Relaxed structures: Sr2TiAlO6

In Sr2TiAlO6, one Sr atom in 8 was replaced by Y, Ba or La. All runs used one cell of 40 atoms, in which the atoms and the lattice relaxed.

Sr2TiAlO6 (Fm-3m), relaxed in HSE06:
{"group": "Fm-3m", "cell": {"a": 7.688}, "sites": [["Al", "4a", 0, 0, 0], ["O", "24e", 0, 0, 0.2472], ["Sr", "8c", 0.25, 0.25, 0.25], ["Ti", "4b", 0, 0, 0.5]]}

Y substituting for Sr in Sr2TiAlO6 (Fm-3m), 1 in 8, relaxed in r2SCAN:
40
Lattice="-0.0008 0.0008 7.6814 7.6752 -0.0018 -0.0008 -0.0018 7.6752 0.0008" pbc="T T T"
O 5.785 0.014 0.02
O 5.732 3.816 0.017
O 3.821 5.727 0.021
O 0.02 5.781 0.018
O 1.896 0.066 0.052
O 0.07 1.89 0.055
O 3.772 1.941 0.052
O 1.947 3.767 0.055
Y 1.936 1.901 1.737
O 0.067 0.059 1.89
O 3.766 0.071 1.941
Sr 5.761 1.916 1.916
O 0.062 3.775 1.943
O 3.779 3.771 1.89
Sr 1.92 5.752 1.917
Sr 5.758 5.753 1.924
Ti 0.01 0.007 3.834
O 1.947 0.031 3.815
Al 3.833 0.005 3.826
O 5.731 0.006 3.811
O 0.032 1.944 3.814
O 3.806 1.89 3.815
Al 0.009 3.829 3.828
O 1.893 3.806 3.814
Ti 3.83 3.827 3.834
O 5.784 3.826 3.816
O 0.009 5.728 3.817
O 3.83 5.782 3.812
O 3.834 0.004 5.734
Sr 1.92 1.917 5.729
O 0.009 3.828 5.736
Sr 5.758 5.752 5.743
O 0.007 0.007 5.787
Sr 5.758 1.917 5.754
O 3.831 3.83 5.787
Sr 1.919 5.754 5.755
Al 0.005 0.001 7.679
Al 3.836 3.832 7.679
Ti 7.66 3.851 7.667
Ti 3.858 7.653 7.662

Y substituting for Sr in Sr2TiAlO6 (Fm-3m), 1 in 8, relaxed in PBEsol:
40
Lattice="-0.0014 0.0014 7.6634 7.6515 -0.002 -0.0014 -0.002 7.6515 0.0014" pbc="T T T"
O 5.766 0.014 0.04
O 1.893 0.068 0.034
O 3.758 1.933 0.034
O 5.716 3.802 0.024
O 3.809 5.711 0.041
O 0.021 5.761 0.026
O 0.074 1.886 0.052
O 1.939 3.751 0.052
Y 1.94 1.885 1.676
O 0.089 0.07 1.888
O 3.723 0.102 1.934
Sr 5.744 1.91 1.914
O 3.755 3.736 1.888
O 0.068 3.757 1.939
Sr 1.914 5.733 1.916
Sr 5.743 5.732 1.924
Ti 0.013 0.011 3.824
O 1.939 0.021 3.836
Al 3.82 0.005 3.816
O 5.714 0.002 3.783
O 0.02 1.938 3.824
O 3.805 1.887 3.836
Al 0.008 3.818 3.82
O 1.888 3.805 3.824
Ti 3.814 3.812 3.824
O 5.763 3.819 3.802
O 0.005 5.714 3.804
O 3.821 5.763 3.785
Sr 1.913 1.912 5.707
Sr 5.739 1.912 5.74
O 0.002 3.823 5.727
Sr 1.911 5.738 5.741
Sr 5.741 5.734 5.723
O 3.835 7.639 5.725
O 7.64 -0.001 5.772
O 3.824 3.836 5.773
Ti 7.634 3.841 7.649
Ti 3.85 7.625 7.64
Al 3.825 3.821 7.66
Al 0.002 7.652 7.661

Y substituting for Sr in Sr2TiAlO6 (Fm-3m), 1 in 8, relaxed in HSE06:
40
Lattice="-0.0009 0.0009 7.6733 7.66 -0.0021 -0.0009 -0.0021 7.66 0.0009" pbc="T T T"
O 5.768 0.015 0.028
O 5.726 3.806 0.023
O 3.812 5.722 0.029
O 0.021 5.763 0.024
O 1.896 0.07 0.05
O 0.076 1.89 0.057
O 3.759 1.934 0.05
O 1.939 3.754 0.057
Y 1.93 1.899 1.656
O 0.075 0.066 1.894
O 3.746 0.083 1.936
Sr 5.748 1.911 1.909
O 0.072 3.758 1.938
O 3.764 3.754 1.894
Sr 1.917 5.741 1.91
Sr 5.746 5.741 1.922
Ti 0.014 0.011 3.829
O 1.939 0.021 3.828
Al 3.824 0.005 3.822
O 5.724 0.003 3.801
O 0.022 1.936 3.826
O 3.809 1.89 3.828
Al 0.009 3.821 3.824
O 1.893 3.807 3.826
Ti 3.819 3.815 3.829
O 5.768 3.821 3.808
O 0.006 5.721 3.809
O 3.825 5.766 3.802
Sr 1.917 1.912 5.715
O 0.006 3.824 5.738
Sr 5.745 5.742 5.741
O 3.829 7.658 5.737
O 0.001 0.003 5.778
Sr 5.746 1.912 5.756
O 3.827 3.828 5.778
Sr 1.915 5.744 5.757
Al 3.83 3.826 7.669
Ti 7.638 3.849 7.657
Ti 3.856 7.631 7.651
Al 0.001 7.659 7.67

Ba substituting for Sr in Sr2TiAlO6 (Fm-3m), 1 in 8, relaxed in r2SCAN:
{"group": "P-43m", "cell": {"a": 7.73}, "sites": [["Al", "4e", 0.2509, 0.2509, 0.7491], ["Ba", "1a", 0, 0, 0], ["O", "12i", 0.0032, 0.2537, 0.7463], ["O", "12i", 0.2513, 0.2513, 0.5033], ["Sr", "1b", 0.5, 0.5, 0.5], ["Sr", "3c", 0, 0.5, 0.5], ["Sr", "3d", 0, 0, 0.5], ["Ti", "4e", 0.2517, 0.2517, 0.2517]]}

Ba substituting for Sr in Sr2TiAlO6 (Fm-3m), 1 in 8, relaxed in PBEsol:
{"group": "P-43m", "cell": {"a": 7.704}, "sites": [["Al", "4e", 0.2507, 0.2507, 0.7493], ["Ba", "1a", 0, 0, 0], ["O", "12i", 0.0029, 0.2535, 0.7465], ["O", "12i", 0.2512, 0.2512, 0.5031], ["Sr", "1b", 0.5, 0.5, 0.5], ["Sr", "3c", 0, 0.5, 0.5], ["Sr", "3d", 0, 0, 0.5], ["Ti", "4e", 0.2516, 0.2516, 0.2516]]}

Ba substituting for Sr in Sr2TiAlO6 (Fm-3m), 1 in 8, relaxed in HSE06:
{"group": "P-43m", "cell": {"a": 7.714}, "sites": [["Al", "4e", 0.2508, 0.2508, 0.7492], ["Ba", "1a", 0, 0, 0], ["O", "12i", 0.0025, 0.2535, 0.7465], ["O", "12i", 0.2513, 0.2513, 0.5027], ["Sr", "1b", 0.5, 0.5, 0.5], ["Sr", "3c", 0, 0.5, 0.5], ["Sr", "3d", 0, 0, 0.5], ["Ti", "4e", 0.2516, 0.2516, 0.2516]]}

La substituting for Sr in Sr2TiAlO6 (Fm-3m), 1 in 8, relaxed in r2SCAN:
{"group": "P-43m", "cell": {"a": 7.701}, "sites": [["Al", "4e", 0.2501, 0.2501, 0.7499], ["La", "1a", 0, 0, 0], ["O", "12i", 0.0032, 0.2466, 0.7534], ["O", "12i", 0.2493, 0.2493, 0.5034], ["Sr", "1b", 0.5, 0.5, 0.5], ["Sr", "3c", 0, 0.5, 0.5], ["Sr", "3d", 0, 0, 0.5], ["Ti", "4e", 0.252, 0.252, 0.252]]}

La substituting for Sr in Sr2TiAlO6 (Fm-3m), 1 in 8, relaxed in PBEsol:
{"group": "P-43m", "cell": {"a": 7.674}, "sites": [["Al", "4e", 0.25, 0.25, 0.75], ["La", "1a", 0, 0, 0], ["O", "12i", 0.0029, 0.2463, 0.7537], ["O", "12i", 0.2492, 0.2492, 0.5032], ["Sr", "1b", 0.5, 0.5, 0.5], ["Sr", "3c", 0, 0.5, 0.5], ["Sr", "3d", 0, 0, 0.5], ["Ti", "4e", 0.2518, 0.2518, 0.2518]]}

La substituting for Sr in Sr2TiAlO6 (Fm-3m), 1 in 8, relaxed in HSE06:
{"group": "P-43m", "cell": {"a": 7.684}, "sites": [["Al", "4e", 0.2501, 0.2501, 0.7499], ["La", "1a", 0, 0, 0], ["O", "12i", 0.0027, 0.2462, 0.7538], ["O", "12i", 0.2491, 0.2491, 0.5027], ["Sr", "1b", 0.5, 0.5, 0.5], ["Sr", "3c", 0, 0.5, 0.5], ["Sr", "3d", 0, 0, 0.5], ["Ti", "4e", 0.2521, 0.2521, 0.2521]]}
